Relaxed structures: SnGe3Se2Te2

In SnGe3Se2Te2, every Ge atom was replaced by Cd or Pb. Each began in the structure of SnGe3Se2Te2, and the atoms and the lattice relaxed within its symmetry.

SnGe3Se2Te2 (C2/m), unstable to distortion according to a learned potential, relaxed in r2SCAN (VASP):
{"group": "C2/m", "cell": {"a": 13.892, "b": 4.164, "c": 7.251, "beta": 99.38}, "sites": [["Ge", "2a", 0, 0, 0], ["Ge", "4i", 0.2383, 0.5, 0.2546], ["Se", "4i", 0.122, 0, 0.3572], ["Sn", "2d", 0, 0.5, 0.5], ["Te", "4i", 0.1326, 0.5, 0.8854]]}

SnCd3Se2Te2 (C2/m), unstable to distortion according to a learned potential, relaxed in r2SCAN (VASP):
{"group": "C2/m", "cell": {"a": 13.966, "b": 4.224, "c": 7.333, "beta": 99.87}, "sites": [["Cd", "2a", 0, 0, 0], ["Cd", "4i", 0.2469, 0.5, 0.272], ["Se", "4i", 0.1297, 0, 0.3832], ["Sn", "2d", 0, 0.5, 0.5], ["Te", "4i", 0.1284, 0.5, 0.8888]]}

SnCd3Se2Te2 (C2/m), unstable to distortion according to a learned potential, relaxed in PBEsol (GPAW):
{"group": "C2/m", "cell": {"a": 13.711, "b": 4.161, "c": 7.215, "beta": 99.76}, "sites": [["Cd", "2a", 0, 0, 0], ["Cd", "4i", 0.2488, 0.5, 0.2721], ["Se", "4i", 0.1288, 0, 0.3791], ["Sn", "2d", 0, 0.5, 0.5], ["Te", "4i", 0.1293, 0.5, 0.8875]]}

SnPb3Se2Te2 (C2/m), relaxed in r2SCAN (VASP):
{"group": "C2/m", "cell": {"a": 14.844, "b": 4.466, "c": 7.706, "beta": 99.86}, "sites": [["Pb", "2a", 0, 0, 0], ["Pb", "4i", 0.2415, 0.5, 0.2695], ["Se", "4i", 0.1152, 0, 0.3776], ["Sn", "2d", 0, 0.5, 0.5], ["Te", "4i", 0.1311, 0.5, 0.8713]]}

SnCd3Se2Te2 (C2/m), held on the lattice of SnGe3Se2Te2, relaxed in r2SCAN (VASP):
{"group": "C2/m", "cell": {"a": 13.889, "b": 4.167, "c": 7.252, "beta": 99.46}, "sites": [["Cd", "2a", 0, 0, 0], ["Cd", "4i", 0.2475, 0.5, 0.2719], ["Se", "4i", 0.129, 0, 0.3805], ["Sn", "2d", 0, 0.5, 0.5], ["Te", "4i", 0.1289, 0.5, 0.8869]]}

SnCd3Se2Te2 (C2/m), held on the lattice of SnGe3Se2Te2, relaxed in PBEsol (GPAW):
{"group": "C2/m", "cell": {"a": 13.674, "b": 4.118, "c": 7.134, "beta": 99.86}, "sites": [["Cd", "2a", 0, 0, 0], ["Cd", "4i", 0.2491, 0.5, 0.2723], ["Se", "4i", 0.1282, 0, 0.3776], ["Sn", "2d", 0, 0.5, 0.5], ["Te", "4i", 0.1296, 0.5, 0.8873]]}
